Relaxed structures from a DFT study of Ru on Ge's site in GeSi (F-43m)

They can include metastable forms and reference structures, such as a clean host or a free molecule. Learned potentials proposed many of the starting structures, and made any amorphous part.

A periodic cell (Ge26RuSi27, charge -2), relaxed in r2SCAN:
54
Lattice="-8.3202 0 8.3202 0 8.3202 8.3202 -8.3202 8.3202 0" pbc="T T T"
Ge -2.726 0.007 2.728
Ge -2.744 5.478 2.753
Ge -8.255 11.031 2.781
Ge -5.457 8.281 2.864
Si -4.157 4.134 4.163
Si -6.913 6.901 4.178
Si -9.701 9.709 4.169
Ge -2.852 8.282 5.465
Ge -5.594 0.008 5.592
Ge -5.566 5.479 5.577
Ge -8.31 8.301 5.55
Ge -11.077 11.09 5.566
Si -6.951 4.065 6.949
Si -9.699 6.913 6.941
Si -4.167 6.903 6.923
Si -12.475 9.707 6.943
Si -6.932 9.71 6.938
Si -9.707 12.514 6.934
Ru -8.334 0.315 8.31
Ge -8.319 5.492 8.32
Ge -11.09 8.299 8.33
Ge -5.547 8.299 8.316
Ge -8.317 11.11 8.323
Ge -13.873 11.025 8.384
Ge -11.028 13.937 8.354
Si -9.507 15.46 9.534
Si -9.687 4.066 9.692
Si -12.464 6.9 9.726
Si -6.938 6.91 9.702
Si -9.702 9.709 9.707
Si -4.162 9.712 9.696
Si -12.464 12.504 9.694
Si -6.931 12.521 9.71
Si -15.189 9.488 9.792
Ge -8.35 13.939 11.038
Ge -8.324 8.3 11.092
Ge -11.092 11.105 11.092
Ge -5.56 11.093 11.076
Ge -13.852 13.865 11.109
Si -9.702 12.522 12.448
Si -9.717 6.902 12.47
Si -12.475 9.73 12.486
Si -6.942 9.715 12.473
Si -15.264 12.507 12.504
Si -12.483 15.299 12.478
Ge -8.391 11.059 13.84
Ge -13.865 11.107 13.873
Ge -16.608 13.935 13.93
Ge -11.11 13.873 13.851
Si -9.794 9.568 15.145
Si -12.505 12.52 15.264
Si -15.436 15.463 15.446
Ge -11.105 11.051 16.57
Ge -13.927 13.942 16.609

A periodic cell (Ge26RuSi27, charge -4), relaxed in r2SCAN:
54
Lattice="-8.3202 0 8.3202 0 8.3202 8.3202 -8.3202 8.3202 0" pbc="T T T"
Ge -5.513 8.3 2.81
Si -6.917 6.889 4.146
Si -4.156 4.145 4.163
Si -9.688 9.71 4.154
Ge -8.3 8.295 5.541
Ge -2.817 8.296 5.501
Ge -5.57 5.497 5.582
Ge -11.088 11.066 5.558
Ge -8.279 13.914 5.634
Si -6.942 4.062 6.947
Si -9.705 6.915 6.937
Si -4.134 6.89 6.922
Si -6.915 9.713 6.922
Si -9.718 12.507 6.924
Si -12.493 9.707 6.955
Ru -8.333 0.326 8.306
Ge -8.316 5.493 8.323
Ge -11.102 8.293 8.34
Ge -5.533 8.294 8.307
Ge -8.32 11.096 8.32
Ge -13.854 11.062 8.414
Ge -11 13.918 8.364
Si -9.453 15.43 9.476
Si -9.691 4.063 9.699
Si -12.499 6.89 9.719
Si -6.933 6.923 9.707
Si -9.722 9.714 9.722
Si -4.143 9.709 9.691
Si -12.455 12.528 9.703
Si -6.925 12.512 9.715
Si -15.219 9.589 9.76
Ge -8.361 13.917 11.014
Ge -11.004 16.621 11.013
Ge -11.062 5.497 11.065
Ge -8.335 8.296 11.105
Ge -16.548 11.067 11.117
Ge -11.111 11.091 11.106
Ge -5.55 11.075 11.084
Ge -13.847 13.861 11.116
Si -9.707 12.518 12.45
Si -9.722 6.889 12.502
Si -12.484 9.689 12.478
Si -6.946 9.712 12.489
Si -15.252 12.526 12.507
Si -12.48 15.321 12.48
Ge -8.407 11.073 13.845
Ge -11.115 13.858 13.844
Ge -13.853 11.091 13.854
Ge -13.95 16.621 13.951
Si -9.767 9.625 15.177
Si -12.509 12.522 15.258
Si -15.495 15.43 15.494
Ge -11.106 11.071 16.552
Ge -13.955 13.92 16.597

A periodic cell (Ge26RuSi27, charge -3, atomic moments summing to 0.5 μB), relaxed in r2SCAN:
54
Lattice="-8.3202 0 8.3202 0 8.3202 8.3202 -8.3202 8.3202 0" pbc="T T T"
Ge -2.743 5.491 2.748
Ge -11.022 8.319 2.706
Ge -5.49 8.301 2.832
Si -4.158 4.145 4.162
Si -6.915 6.9 4.159
Si -9.695 9.716 4.161
Ge -8.309 8.301 5.544
Ge -2.828 8.302 5.49
Ge -5.57 5.491 5.579
Ge -11.081 11.087 5.564
Si -6.949 4.061 6.948
Si -9.7 6.914 6.94
Si -4.151 6.903 6.92
Si -12.485 9.714 6.948
Si -6.928 9.713 6.932
Si -9.712 12.522 6.931
Ru -8.33 0.336 8.313
Ge -8.319 5.488 8.321
Ge -11.098 8.3 8.331
Ge -5.541 8.301 8.312
Ge -8.319 11.113 8.321
Ge -13.857 11.053 8.402
Ge -11.014 13.94 8.364
Si -9.474 15.455 9.497
Si -9.689 4.061 9.693
Si -12.484 6.9 9.724
Si -6.938 6.915 9.702
Si -9.71 9.713 9.71
Si -4.153 9.717 9.693
Si -12.457 12.524 9.698
Si -6.929 12.526 9.71
Si -15.202 9.564 9.779
Ge -8.36 13.937 11.024
Ge -8.329 8.301 11.098
Ge -16.559 11.059 11.116
Ge -11.1 11.106 11.099
Ge -5.558 11.092 11.078
Ge -13.846 13.873 11.115
Si -9.703 12.528 12.449
Si -9.721 6.901 12.487
Si -12.479 9.712 12.481
Si -6.944 9.719 12.481
Si -15.259 12.525 12.508
Si -12.481 15.326 12.48
Ge -8.401 11.07 13.838
Ge -11.115 13.875 13.845
Ge -5.617 8.32 13.936
Ge -13.858 11.106 13.863
Ge -16.599 13.934 13.943
Si -9.772 9.607 15.168
Si -12.508 12.528 15.262
Si -15.476 15.457 15.476
Ge -11.111 11.065 16.557
Ge -13.943 13.943 16.597

A periodic cell (Ge63RuSi64, charge -1, atomic moments summing to 0.5 μB), relaxed in r2SCAN:
128
Lattice="-11.0936 0 11.0936 0 11.0936 11.0936 -11.0936 11.0936 0" pbc="T T T"
Ge -2.736 0.002 2.737
Ge -2.764 5.527 2.764
Ge -8.281 11.094 2.813
Ge -11.076 13.83 2.759
Si -4.159 4.157 4.159
Si -6.933 6.934 4.16
Si -9.7 9.704 4.158
Si -12.482 12.485 4.158
Ge -5.548 0.003 5.546
Ge -5.547 5.543 5.547
Ge -11.091 11.092 5.541
Ge -13.865 13.866 5.55
Ge -8.321 8.317 5.552
Si -6.935 4.157 6.934
Si -9.707 6.926 6.936
Si -4.16 6.934 6.933
Si -12.477 9.708 6.93
Si -6.931 9.71 6.931
Si -15.252 12.481 6.936
Si -9.709 12.482 6.932
Si -12.48 15.259 6.934
Ge -8.33 5.528 8.329
Ge -11.095 8.316 8.32
Ge -5.55 8.317 8.322
Ge -13.866 11.088 8.321
Ge -8.321 11.094 8.32
Ge -16.638 13.866 8.323
Ge -11.093 13.87 8.323
Ge -13.863 16.644 8.324
Ge -8.357 0.002 8.356
Si -9.715 4.128 9.711
Si -12.478 6.927 9.71
Si -6.939 6.927 9.706
Si -15.257 9.708 9.71
Si -9.707 9.706 9.706
Si -4.155 9.707 9.7
Si -18.03 12.484 9.706
Si -12.481 12.482 9.706
Si -6.933 12.482 9.708
Si -15.253 15.258 9.707
Si -9.709 15.266 9.709
Si -12.483 18.044 9.703
Ru -11.107 0.129 11.081
Ge -11.095 5.527 11.092
Ge -13.867 8.316 11.092
Ge -8.322 8.316 11.095
Ge -16.646 11.092 11.096
Ge -11.094 11.092 11.093
Ge -5.541 11.092 11.09
Ge -19.434 13.827 11.11
Ge -2.767 13.841 11.072
Ge -13.865 13.87 11.095
Ge -8.323 13.87 11.092
Ge -16.637 16.644 11.097
Ge -11.093 16.657 11.094
Ge -13.829 19.456 11.101
Si -12.361 20.906 12.38
Si -12.475 4.128 12.473
Si -15.25 6.926 12.48
Si -9.711 6.926 12.476
Si -18.03 9.705 12.487
Si -12.481 9.705 12.48
Si -6.931 9.709 12.476
Si -20.795 12.366 12.492
Si -15.255 12.482 12.478
Si -9.707 12.482 12.48
Si -4.156 12.484 12.479
Si -18.035 15.246 12.476
Si -12.479 15.265 12.478
Si -6.934 15.259 12.479
Si -15.239 18.049 12.472
Si -9.703 18.045 12.484
Ge -11.102 19.447 13.84
Ge -16.636 8.317 13.865
Ge -11.092 8.316 13.865
Ge -5.543 8.322 13.867
Ge -13.867 11.094 13.866
Ge -8.322 11.088 13.865
Ge -16.64 13.869 13.868
Ge -11.095 13.87 13.864
Ge -5.548 13.865 13.863
Ge -19.414 16.636 13.867
Ge -8.324 16.643 13.863
Ge -13.866 16.653 13.865
Si -12.481 6.927 15.249
Si -20.804 15.248 15.248
Si -15.252 15.262 15.25
Si -12.474 18.046 15.241
Si -15.24 20.811 15.237
Si -15.256 9.71 15.256
Si -9.711 9.708 15.256
Si -18.01 12.484 15.27
Si -12.479 12.482 15.253
Si -6.937 12.481 15.25
Si -9.708 15.259 15.253
Si -18.028 18.03 15.253
Ge -13.865 8.317 16.636
Ge -8.32 8.322 16.644
Ge -16.642 11.102 16.639
Ge -11.097 11.092 16.646
Ge -19.412 13.868 16.64
Ge -13.87 13.869 16.638
Ge -8.324 13.866 16.639
Ge -22.183 16.645 16.644
Ge -16.641 16.644 16.64
Ge -11.1 16.646 16.634
Ge -13.868 19.416 16.635
Si -12.487 9.706 18.031
Si -15.275 12.485 18.006
Si -9.709 12.485 18.03
Si -18.031 15.262 18.029
Si -12.481 15.255 18.025
Si -20.808 18.048 18.041
Si -15.255 18.032 18.026
Si -18.043 20.811 18.041
Ge -13.909 11.097 19.371
Ge -11.116 13.845 19.415
Ge -16.643 13.869 19.411
Ge -13.869 16.639 19.411
Ge -19.415 16.653 19.415
Ge -16.646 19.416 19.412
Ge -22.178 19.455 19.449
Si -12.506 12.405 20.768
Si -15.253 15.253 20.801
Si -18.04 18.047 20.807
Si -20.905 20.906 20.917
Ge -16.646 16.646 22.182
Ge -19.443 19.449 22.179

A periodic cell (Ge63RuSi64, charge -2), relaxed in r2SCAN:
128
Lattice="-11.0936 0 11.0936 0 11.0936 11.0936 -11.0936 11.0936 0" pbc="T T T"
Ge -11.109 8.394 2.717
Ge -2.755 5.489 2.754
Ge -5.532 8.299 2.765
Ge -8.223 11.079 2.872
Si -12.473 12.473 4.146
Si -4.162 4.14 4.161
Si -6.933 6.927 4.161
Si -9.692 9.692 4.168
Ge -5.547 5.537 5.546
Ge -2.765 8.3 5.535
Ge -11.089 11.088 5.545
Ge -5.552 11.081 5.544
Ge -13.854 13.853 5.543
Ge -8.328 8.298 5.564
Si -6.932 4.14 6.931
Si -9.706 6.903 6.949
Si -4.162 6.926 6.932
Si -12.48 9.701 6.932
Si -6.936 9.692 6.938
Si -15.257 12.482 6.931
Si -9.705 12.482 6.931
Si -12.485 15.259 6.934
Ge -2.876 11.084 8.215
Ge -8.339 5.49 8.338
Ge -11.097 8.306 8.322
Ge -5.557 8.301 8.33
Ge -13.869 11.093 8.319
Ge -8.32 11.092 8.32
Ge -16.645 13.854 8.334
Ge -11.092 13.873 8.319
Ge -13.858 16.652 8.329
Si -9.726 4.085 9.723
Si -12.48 6.91 9.707
Si -6.949 6.904 9.704
Si -15.255 9.702 9.708
Si -9.706 9.697 9.705
Si -4.161 9.697 9.695
Si -18.044 12.473 9.713
Si -12.481 12.484 9.706
Si -6.931 12.483 9.703
Si -15.254 15.259 9.702
Si -9.713 15.268 9.711
Si -12.483 18.062 9.705
Ru -11.114 0.294 11.081
Ge -11.095 5.509 11.092
Ge -13.866 8.306 11.09
Ge -8.323 8.306 11.095
Ge -19.475 8.396 11.077
Ge -16.644 11.089 11.098
Ge -11.095 11.09 11.092
Ge -5.545 11.089 11.088
Ge -19.439 13.803 11.146
Ge -13.869 13.872 11.095
Ge -8.32 13.873 11.09
Ge -16.63 16.648 11.102
Ge -11.094 16.668 11.094
Ge -13.803 19.494 11.114
Si -12.288 20.989 12.307
Si -12.464 4.084 12.46
Si -15.238 6.904 12.482
Si -9.709 6.91 12.477
Si -18.021 9.693 12.493
Si -12.482 9.697 12.48
Si -6.933 9.701 12.477
Si -15.256 12.481 12.482
Si -9.709 12.484 12.478
Si -4.143 12.473 12.469
Si -18.035 15.25 12.468
Si -12.477 15.267 12.474
Si -6.934 15.258 12.483
Si -15.222 18.064 12.453
Si -9.703 18.06 12.483
Si -20.731 12.289 12.556
Ge -22.135 13.807 13.848
Ge -13.81 22.17 13.81
Ge -11.092 8.306 13.863
Ge -13.868 11.091 13.868
Ge -8.321 11.093 13.865
Ge -16.639 13.882 13.867
Ge -11.097 13.874 13.866
Ge -5.541 13.854 13.851
Ge -19.405 16.636 13.875
Ge -8.329 16.65 13.858
Ge -13.86 16.669 13.856
Ge -16.627 19.415 13.863
Si -12.483 6.904 15.237
Si -20.81 15.253 15.248
Si -15.246 15.277 15.236
Si -12.457 18.065 15.22
Si -15.231 20.819 15.228
Si -15.251 9.693 15.251
Si -9.709 9.702 15.252
Si -17.984 12.496 15.294
Si -12.484 12.484 15.255
Si -6.932 12.483 15.252
Si -9.703 15.258 15.252
Si -18.024 18.038 15.256
Ge -11.1 11.089 16.64
Ge -5.549 11.088 16.638
Ge -19.411 13.882 16.643
Ge -13.876 13.884 16.632
Ge -8.334 13.854 16.643
Ge -16.641 16.644 16.64
Ge -11.103 16.654 16.622
Ge -13.866 19.416 16.624
Ge -22.18 16.649 16.652
Ge -19.418 19.415 16.652
Si -12.492 9.696 18.022
Si -15.302 12.494 17.976
Si -9.716 12.474 18.039
Si -18.041 15.275 18.038
Si -12.475 15.262 18.018
Si -15.26 18.042 18.022
Si -18.054 20.819 18.049
Si -20.828 18.065 18.058
Ge -11.148 13.825 19.414
Ge -16.645 13.882 19.407
Ge -13.879 16.639 19.4
Ge -19.424 16.669 19.422
Ge -16.657 19.418 19.416
Ge -11.076 8.399 19.477
Ge -19.473 22.171 19.469
Si -12.573 12.341 20.693
Si -15.258 15.261 20.805
Si -18.061 18.066 20.825
Si -20.982 20.993 20.99
Ge -13.859 13.819 22.128
Ge -16.657 16.653 22.178

A periodic cell (Ge63RuSi64), relaxed in r2SCAN:
128
Lattice="-11.0936 0 11.0936 0 11.0936 11.0936 -11.0936 11.0936 0" pbc="T T T"
Ge -2.763 2.765 0.004
Ge -5.545 5.546 0.003
Ge -8.332 8.333 0.004
Ge -2.763 0.001 2.761
Ge -5.545 2.775 2.773
Ge -0.004 2.765 2.762
Ge -8.32 5.55 2.774
Ge -2.773 5.546 2.772
Ge -11.093 8.332 2.763
Ge -5.549 8.323 2.774
Ge -8.332 11.09 2.763
Si -4.16 4.162 4.159
Si -6.934 6.935 4.16
Si -9.708 9.706 4.159
Si -12.483 12.482 4.154
Ge -5.547 0.005 5.547
Ge -8.322 2.775 5.549
Ge -2.773 2.775 5.544
Ge -11.093 5.546 5.55
Ge -5.548 5.547 5.547
Ge -0.004 5.547 5.545
Ge -13.865 8.323 5.547
Ge -8.32 8.323 5.545
Ge -2.775 8.323 5.549
Ge -11.1 11.093 5.541
Ge -5.547 11.095 5.547
Ge -8.322 13.865 5.551
Si -6.935 4.162 6.934
Si -9.704 6.934 6.932
Si -4.162 6.935 6.933
Si -12.479 9.709 6.937
Si -6.933 9.708 6.933
Si -15.255 12.486 6.932
Si -9.713 12.476 6.932
Si -12.483 15.256 6.933
Ge -8.332 0.002 8.331
Ge -11.092 2.765 8.332
Ge -5.55 2.776 8.321
Ge -8.322 5.546 8.322
Ge -13.867 5.551 8.321
Ge -2.775 5.55 8.32
Ge -16.642 8.323 8.323
Ge -11.091 8.32 8.32
Ge -5.545 8.323 8.32
Ge -0.004 8.333 8.33
Ge -13.869 11.099 8.319
Ge -8.319 11.097 8.318
Ge -2.764 11.09 8.331
Ge -11.095 13.869 8.318
Ge -5.552 13.866 8.321
Ge -8.325 16.643 8.325
Si -9.707 4.158 9.707
Si -12.479 6.936 9.709
Si -6.932 6.934 9.703
Si -15.251 9.709 9.708
Si -9.707 9.711 9.705
Si -4.16 9.708 9.708
Si -18.033 12.483 9.705
Si -12.481 12.484 9.706
Si -6.932 12.477 9.712
Si -15.256 15.257 9.705
Si -9.711 15.254 9.71
Si -12.483 18.032 9.706
Ru -11.093 0.002 11.091
Ge -8.332 2.765 11.092
Ge -11.093 5.547 11.094
Ge -5.55 5.546 11.092
Ge -13.868 8.321 11.097
Ge -8.321 8.32 11.089
Ge -2.764 8.333 11.091
Ge -16.646 11.094 11.088
Ge -11.095 11.097 11.093
Ge -5.544 11.093 11.1
Ge -13.87 13.87 11.092
Ge -8.319 13.869 11.095
Ge -11.094 16.648 11.093
Si -20.85 12.432 12.431
Si -12.431 20.85 12.43
Si -12.48 4.16 12.48
Si -15.255 6.935 12.483
Si -9.708 6.937 12.479
Si -18.028 9.708 12.48
Si -12.482 9.711 12.481
Si -6.938 9.707 12.48
Si -15.255 12.477 12.474
Si -9.708 12.483 12.48
Si -4.156 12.482 12.483
Si -18.031 15.25 12.486
Si -12.477 15.254 12.476
Si -6.933 15.255 12.482
Si -15.252 18.031 12.48
Si -9.707 18.031 12.482
Ge -8.322 5.55 13.866
Ge -11.098 8.32 13.867
Ge -5.546 8.323 13.864
Ge -13.87 11.097 13.869
Ge -8.32 11.099 13.868
Ge -16.638 13.866 13.866
Ge -11.094 13.87 13.869
Ge -13.863 16.643 13.862
Si -9.708 9.708 15.25
Si -18.033 12.485 15.249
Si -20.795 15.249 15.25
Si -12.484 6.934 15.254
Si -15.255 9.708 15.254
Si -12.475 12.477 15.255
Si -6.933 12.485 15.255
Si -15.253 15.259 15.251
Si -9.706 15.256 15.255
Si -18.025 18.03 15.254
Si -12.482 18.03 15.252
Si -15.251 20.798 15.251
Ge -8.323 8.323 16.64
Ge -11.088 11.094 16.645
Ge -13.867 13.866 16.636
Ge -16.641 16.642 16.64
Si -12.48 9.708 18.027
Si -15.249 12.486 18.032
Si -9.705 12.483 18.032
Si -12.488 15.249 18.031
Si -18.029 15.259 18.028
Si -20.8 18.031 18.029
Si -15.256 18.03 18.026
Si -18.03 20.798 18.029
Si -12.432 12.432 20.85
Si -15.25 15.249 20.794
Si -18.03 18.031 20.8
Si -20.849 20.848 20.849

A periodic cell (Ge63RuSi64, charge -1, atomic moments summing to 0.5 μB), relaxed in r2SCAN:
128
Lattice="-11.0936 0 11.0936 0 11.0936 11.0936 -11.0936 11.0936 0" pbc="T T T"
Ge -2.769 5.538 2.767
Ge -5.546 8.319 2.772
Si -12.476 12.48 4.148
Si -4.158 4.156 4.158
Si -6.934 6.933 4.159
Si -9.704 9.704 4.15
Ge -5.546 5.545 5.546
Ge -8.322 8.322 5.546
Ge -2.773 8.319 5.545
Ge -11.09 11.094 5.539
Ge -13.862 13.862 5.543
Si -6.934 4.158 6.934
Si -9.707 6.93 6.932
Si -4.159 6.932 6.934
Si -12.476 9.707 6.927
Si -6.934 9.707 6.933
Si -15.251 12.478 6.933
Si -9.709 12.481 6.931
Si -12.478 15.254 6.93
Ge -8.326 5.539 8.325
Ge -11.095 8.318 8.32
Ge -5.547 8.322 8.321
Ge -13.867 11.088 8.321
Ge -8.321 11.096 8.32
Ge -16.64 13.864 8.322
Ge -11.091 13.871 8.322
Ge -13.863 16.64 8.321
Ge -8.353 -0.002 8.353
Si -9.708 4.14 9.707
Si -12.478 6.926 9.709
Si -6.933 6.93 9.706
Si -15.26 9.708 9.71
Si -9.707 9.705 9.706
Si -4.152 9.705 9.702
Si -18.033 12.483 9.707
Si -12.482 12.481 9.705
Si -6.933 12.481 9.708
Si -15.254 15.256 9.708
Si -9.709 15.265 9.709
Si -12.485 18.04 9.703
Ru -11.12 0.073 11.113
Ge -11.094 5.531 11.092
Ge -13.868 8.317 11.091
Ge -8.321 8.318 11.095
Ge -16.648 11.094 11.098
Ge -11.094 11.094 11.093
Ge -5.539 11.095 11.089
Ge -19.421 13.854 11.105
Ge -13.865 13.871 11.096
Ge -8.322 13.872 11.091
Ge -16.638 16.645 11.098
Ge -11.094 16.658 11.094
Ge -13.849 19.434 11.101
Si -20.808 12.416 12.445
Si -12.398 20.859 12.394
Si -12.479 4.14 12.477
Si -15.254 6.929 12.48
Si -9.709 6.925 12.477
Si -18.034 9.703 12.485
Si -12.481 9.704 12.479
Si -6.928 9.708 12.475
Si -15.255 12.481 12.479
Si -9.706 12.482 12.48
Si -4.149 12.48 12.476
Si -18.025 15.253 12.476
Si -12.478 15.265 12.477
Si -6.931 15.255 12.478
Si -15.247 18.037 12.472
Si -9.703 18.04 12.485
Ge -22.17 13.846 13.847
Ge -11.103 19.434 13.847
Ge -13.838 22.18 13.837
Ge -11.092 8.317 13.866
Ge -19.405 11.101 13.874
Ge -13.867 11.095 13.866
Ge -8.322 11.088 13.865
Ge -16.64 13.872 13.867
Ge -11.096 13.871 13.864
Ge -5.543 13.863 13.862
Ge -19.412 16.637 13.868
Ge -8.321 16.641 13.863
Ge -13.868 16.652 13.866
Ge -16.635 19.416 13.867
Si -6.934 12.479 15.25
Si -20.804 15.25 15.25
Si -12.474 18.037 15.246
Si -15.243 20.811 15.242
Si -12.481 6.929 15.252
Si -15.253 9.706 15.252
Si -9.712 9.708 15.258
Si -18.022 12.485 15.258
Si -12.479 12.481 15.253
Si -15.252 15.26 15.25
Si -9.708 15.256 15.254
Si -18.029 18.032 15.254
Ge -11.089 5.554 16.643
Ge -8.321 8.325 16.648
Ge -16.642 11.095 16.637
Ge -11.099 11.094 16.649
Ge -5.549 11.093 16.64
Ge -19.413 13.871 16.64
Ge -13.868 13.872 16.637
Ge -8.322 13.864 16.64
Ge -16.642 16.645 16.639
Ge -11.099 16.644 16.637
Ge -13.868 19.416 16.634
Si -12.487 9.704 18.034
Si -15.263 12.485 18.017
Si -9.708 12.483 18.033
Si -18.032 15.262 18.028
Si -12.479 15.254 18.024
Si -20.811 18.047 18.042
Si -15.256 18.032 18.027
Si -18.042 20.814 18.041
Ge -11.088 8.358 19.447
Ge -13.879 11.102 19.401
Ge -16.643 13.872 19.41
Ge -11.108 13.854 19.419
Ge -13.869 16.639 19.411
Ge -19.417 16.654 19.415
Ge -16.648 19.418 19.413
Si -12.455 12.421 20.804
Si -15.254 15.252 20.801
Si -18.043 18.047 20.809
Si -20.903 20.904 20.906
Ge -13.853 13.849 22.168
Ge -16.645 16.647 22.181
Ge -19.446 19.449 22.181

A periodic cell (Ge26RuSi27, charge -1, net moment 1 μB), relaxed in HSE06:
54
Lattice="-8.3202 0 8.3202 0 8.3202 8.3202 -8.3202 8.3202 0" pbc="T T T"
Ge -2.741 0.008 2.744
Ge -2.764 5.53 2.768
Ge -5.513 8.316 2.808
Ge -8.294 11.056 2.761
Si -4.159 4.156 4.16
Si -6.926 6.927 4.156
Si -9.702 9.714 4.163
Ge -8.316 8.309 5.546
Ge -2.802 8.318 5.517
Ge -5.546 11.095 5.548
Ge -5.576 0.008 5.579
Ge -5.552 5.53 5.555
Ge -11.086 11.094 5.554
Si -6.936 4.127 6.932
Si -9.703 6.925 6.937
Si -4.155 6.929 6.929
Si -12.478 9.714 6.939
Si -6.935 9.71 6.937
Si -9.706 12.5 6.933
Ru -8.33 0.124 8.312
Ge -8.319 5.517 8.321
Ge -11.094 8.309 8.324
Ge -5.544 8.31 8.32
Ge -13.885 11.053 8.343
Ge -8.317 11.104 8.323
Ge -11.057 13.902 8.336
Si -9.584 15.363 9.605
Si -9.705 4.127 9.707
Si -12.484 6.927 9.715
Si -6.935 6.924 9.705
Si -15.248 9.576 9.72
Si -9.703 9.71 9.705
Si -4.158 9.716 9.702
Si -12.476 12.484 9.697
Si -6.931 12.505 9.711
Ge -8.32 8.31 11.096
Ge -11.092 11.095 11.094
Ge -5.553 11.093 11.087
Ge -13.859 13.859 11.101
Ge -8.339 13.897 11.068
Si -9.71 6.928 12.486
Si -12.478 9.715 12.482
Si -6.938 9.717 12.482
Si -15.263 12.486 12.486
Si -9.701 12.492 12.473
Si -12.48 15.276 12.48
Ge -8.351 11.069 13.87
Ge -16.622 13.901 13.902
Ge -11.101 13.863 13.861
Si -9.725 9.618 15.226
Si -12.486 12.49 15.261
Si -15.359 15.364 15.374
Ge -11.085 11.066 16.612
Ge -13.894 13.898 16.624

A periodic cell (Ge26RuSi27, charge -2), relaxed in HSE06:
54
Lattice="-8.3202 0 8.3202 0 8.3202 8.3202 -8.3202 8.3202 0" pbc="T T T"
Ge -11.037 8.321 2.72
Ge -2.749 5.491 2.755
Ge -5.452 8.279 2.869
Si -4.158 4.136 4.161
Si -6.922 6.901 4.166
Si -9.698 9.713 4.16
Ge -8.313 8.301 5.548
Ge -2.855 8.277 5.463
Ge -5.602 0.001 5.602
Ge -5.563 5.491 5.571
Ge -11.078 11.085 5.566
Si -6.945 4.071 6.941
Si -9.699 6.911 6.941
Si -4.16 6.901 6.931
Si -12.485 9.711 6.944
Si -6.936 9.712 6.94
Si -9.709 12.521 6.931
Ru -8.332 0.33 8.311
Ge -8.319 5.486 8.322
Ge -11.094 8.301 8.327
Ge -5.542 8.303 8.318
Ge -8.317 11.118 8.324
Ge -13.889 11.017 8.39
Ge -11.021 13.937 8.367
Si -9.496 15.471 9.522
Si -9.696 4.07 9.698
Si -12.476 6.901 9.718
Si -6.938 6.912 9.701
Si -9.701 9.712 9.704
Si -4.151 9.717 9.695
Si -12.469 12.499 9.685
Si -6.927 12.528 9.713
Si -15.187 9.473 9.794
Ge -8.364 13.938 11.031
Ge -8.322 8.302 11.096
Ge -16.57 11.025 11.086
Ge -11.089 11.109 11.091
Ge -5.561 11.086 11.077
Ge -13.851 13.861 11.108
Si -9.71 6.902 12.479
Si -12.472 9.732 12.487
Si -6.943 9.717 12.485
Si -15.271 12.503 12.498
Si -9.693 12.517 12.455
Si -12.482 15.304 12.479
Ge -13.867 11.107 13.872
Ge -8.397 11.05 13.857
Ge -16.595 13.936 13.937
Ge -11.11 13.867 13.852
Si -9.794 9.549 15.146
Si -12.501 12.514 15.271
Si -15.447 15.472 15.458
Ge -11.09 11.044 16.563
Ge -13.932 13.941 16.596

A periodic cell (Ge26RuSi27, charge -4), relaxed in HSE06:
54
Lattice="-8.3202 0 8.3202 0 8.3202 8.3202 -8.3202 8.3202 0" pbc="T T T"
Ge -5.516 8.309 2.807
Si -6.927 6.889 4.128
Si -9.69 9.71 4.143
Si -4.157 4.149 4.163
Ge -8.302 8.294 5.536
Ge -2.814 8.303 5.506
Ge -5.567 5.512 5.576
Ge -11.084 11.067 5.559
Si -6.937 4.066 6.941
Si -9.703 6.912 6.936
Si -4.122 6.89 6.93
Si -6.922 9.712 6.929
Si -9.719 12.519 6.925
Si -12.502 9.708 6.952
Ru -8.329 0.335 8.312
Ge -8.317 5.486 8.323
Ge -11.107 8.29 8.335
Ge -5.53 8.293 8.31
Ge -8.321 11.108 8.322
Ge -13.863 11.059 8.416
Ge -10.995 13.92 8.383
Si -9.436 15.435 9.459
Si -9.698 4.066 9.704
Si -12.516 6.89 9.712
Si -6.932 6.917 9.707
Si -9.717 9.71 9.714
Si -4.135 9.71 9.692
Si -12.458 12.522 9.697
Si -6.922 12.524 9.712
Si -15.225 9.588 9.753
Ge -8.379 13.914 11.007
Ge -10.995 16.607 11.001
Ge -11.067 5.513 11.07
Ge -8.332 8.295 11.108
Ge -16.545 11.063 11.107
Ge -11.106 11.092 11.105
Ge -5.555 11.073 11.083
Ge -13.844 13.858 11.116
Si -9.713 6.891 12.515
Si -12.483 9.691 12.478
Si -6.946 9.711 12.501
Si -15.258 12.52 12.501
Si -9.701 12.513 12.457
Si -12.479 15.327 12.482
Ge -11.115 13.854 13.846
Ge -13.855 11.092 13.856
Ge -8.411 11.066 13.858
Ge -16.584 13.912 13.958
Ge -13.962 16.606 13.964
Si -9.753 9.609 15.19
Si -12.504 12.514 15.265
Si -15.517 15.434 15.509
Ge -11.094 11.062 16.546
Ge -13.961 13.922 16.576
